Computed properties of K2CaZrSe4 (P2/m)

K2CaZrSe4 was modelled from K2CaHfSe4 (P2/m) by replacing Hf by Zr.

Structure relaxed by HSE06 in the program VASP. Also run on that structure: r2SCAN+rVV10 (VASP). Relaxed separately: r2SCAN (VASP) and the machine-learned potential PET-MAD-S 1.6.

Computing times, on virtual CPUs of a shared AMD EPYC server
Method | k-points | One run
HSE06 (VASP) | 2×4×2 | 8.1 min on 8 CPUs
r2SCAN (VASP) | 4×7×4 | 4.3 min on 2 CPUs
r2SCAN+rVV10 (VASP) | 4×7×4 | 5.9 min on 2 CPUs
HSEsol (VASP) | 2×4×2 | 4.4 min on 8 CPUs
PET-MAD-S 1.6 | n/a | under 1 s on 1 CPU
One run is the wall time to compute the 8-atom cell from scratch, at fixed geometry with those k-points, plus any analysis of its bands, orbitals and charges, which differs between methods. Semilocal runs correct the energies, forces and stresses of HSE06 (VASP) for a coarse k-mesh, and a single run's time leaves them out.

The HSE06 k-mesh is coarse, which can put its gap about 0.05 eV off.

Property | Method and value
Band gap (eV) | HSE06 gives 1.60, r2SCAN gives 1.09, r2SCAN+rVV10 gives 1.09
Formation energy (eV/atom) | HSE06 gives −1.685, r2SCAN gives −1.771, PET-MAD-S 1.6 gives −1.779
Volume per atom (Å³) | HSE06 gives 28.13, r2SCAN gives 28.07, PET-MAD-S 1.6 gives 28.00
Bulk modulus (GPa) | PET-MAD-S 1.6 gives 39
Harmonic-mean electron mass (m_e) | r2SCAN gives 0.601
Harmonic-mean hole mass (m_e) | r2SCAN gives 0.49

In HSE06 the gap is direct; the valence edge is mainly Se p; the conduction edge is mainly Zr d. PBEsol in the program VASP disagrees on the band gap, giving 0.68 eV.

At 0 K, PET-MAD-S 1.6 finds no imaginary vibration in a supercell of 16 atoms.

Monoclinic, P2/m (No. 10), with a = 7.228 Å, b = 4.099 Å, c = 7.940 Å, β = 106.9°
K 1a (0, 0, 0), 1e (1/2, 1/2, 0)
Ca 1f (0, 1/2, 1/2)
Se 2m (0.261, 0, 0.702), 2n (0.287, 1/2, 0.302)
Zr 1g (1/2, 0, 1/2)

K has 6 Se at 3.20 to 3.43 Å; Ca has 6 Se at 2.92 to 2.95 Å; Zr has 6 Se at 2.68 to 2.76 Å.